Relaxed structures: YSc2Pd3

Films of YSc2Pd3 were cut with (110) or (101) faces. Each has the bulk's composition, and bare surfaces. Indices refer to the conventional cell of the ordered crystal (P4/mmm). On the cubic axes of the simpler crystal in which Sc and Y aren't told apart, (110) is of the type {110} and (101) is of the type {310}. The in-plane lattice was held at the bulk's, and all atoms relaxed.

YSc2Pd3 (P4/mmm), relaxed in PBEsol:
{"group": "P4/mmm", "cell": {"a": 3.325, "c": 10.052}, "sites": [["Pd", "1d", 0.5, 0.5, 0.5], ["Pd", "2h", 0.5, 0.5, 0.1892], ["Sc", "2g", 0, 0, 0.3403], ["Y", "1a", 0, 0, 0]]}

The (110) surface of YSc2Pd3 (P4/mmm), 9.4 Å film, relaxed in r2SCAN:
24
Lattice="10.1392 0 0 0 4.7452 0 0 0 20.0144" pbc="T T F"
Y 0 2.373 6.263
Sc 3.437 2.373 6.514
Sc 6.702 2.373 6.514
Pd 1.886 0 6.688
Pd 8.253 0 6.688
Pd 5.07 0 6.763
Pd 1.856 2.373 8.73
Pd 8.283 2.373 8.73
Y 0 0 8.805
Pd 5.07 2.373 8.798
Sc 3.426 0 8.88
Sc 6.713 0 8.88
Sc 3.426 2.373 11.135
Sc 6.713 2.373 11.135
Pd 5.07 0 11.216
Y 0 2.373 11.209
Pd 1.856 0 11.284
Pd 8.283 0 11.284
Pd 1.886 2.373 13.327
Pd 5.07 2.373 13.252
Pd 8.253 2.373 13.327
Sc 3.437 0 13.5
Sc 6.702 0 13.5
Y 0 0 13.751

The (110) surface of YSc2Pd3 (P4/mmm), 9.4 Å film, relaxed in PBEsol:
24
Lattice="10.0516 0 0 0 4.7018 0 0 0 20.0144" pbc="T T F"
Y 0 2.351 6.304
Sc 3.408 2.351 6.529
Sc 6.643 2.351 6.529
Pd 1.865 0 6.721
Pd 8.186 0 6.721
Pd 5.026 0 6.785
Pd 1.84 2.351 8.729
Pd 8.211 2.351 8.729
Y 0 0 8.828
Pd 5.026 2.351 8.795
Sc 3.396 0 8.894
Sc 6.655 0 8.894
Sc 3.396 2.351 11.12
Sc 6.655 2.351 11.12
Pd 5.026 0 11.219
Y 0 2.351 11.187
Pd 1.84 0 11.286
Pd 8.211 0 11.286
Pd 5.026 2.351 13.23
Pd 1.865 2.351 13.294
Pd 8.186 2.351 13.294
Sc 3.408 0 13.486
Sc 6.643 0 13.486
Y 0 0 13.71

The (101) surface of YSc2Pd3 (P4/mmm), 9.4 Å film, relaxed in r2SCAN:
18
Lattice="10.6798 0 0 0 3.3553 0 0 0 21.424" pbc="T T F"
Sc 6.173 0 6.679
Pd 1.409 1.678 6.74
Y 9.772 0 7.318
Pd 4.431 1.678 7.85
Pd 7.501 1.678 8.304
Sc 2.301 0 8.598
Pd 0.178 1.678 9.537
Sc 5.448 0 9.774
Y 8.626 0 10.712
Pd 3.286 1.678 10.712
Sc 1.124 0 11.65
Pd 6.394 1.678 11.887
Sc 4.271 0 12.826
Pd 9.752 1.678 13.12
Pd 2.142 1.678 13.574
Y 7.48 0 14.106
Sc 0.4 0 14.745
Pd 5.163 1.678 14.684

The (101) surface of YSc2Pd3 (P4/mmm), 9.4 Å film, relaxed in PBEsol:
18
Lattice="10.5871 0 0 0 3.3247 0 0 0 21.424" pbc="T T F"
Sc 6.085 0 6.701
Pd 1.382 1.662 6.788
Y 9.667 0 7.343
Pd 4.37 1.662 7.875
Pd 7.4 1.662 8.35
Sc 2.265 0 8.625
Pd 0.149 1.662 9.544
Sc 5.402 0 9.779
Y 8.551 0 10.712
Pd 3.258 1.662 10.712
Sc 1.114 0 11.645
Pd 6.367 1.662 11.88
Sc 4.251 0 12.799
Pd 9.702 1.662 13.074
Pd 2.146 1.662 13.549
Y 7.436 0 14.081
Pd 5.134 1.662 14.636
Sc 0.43 0 14.723
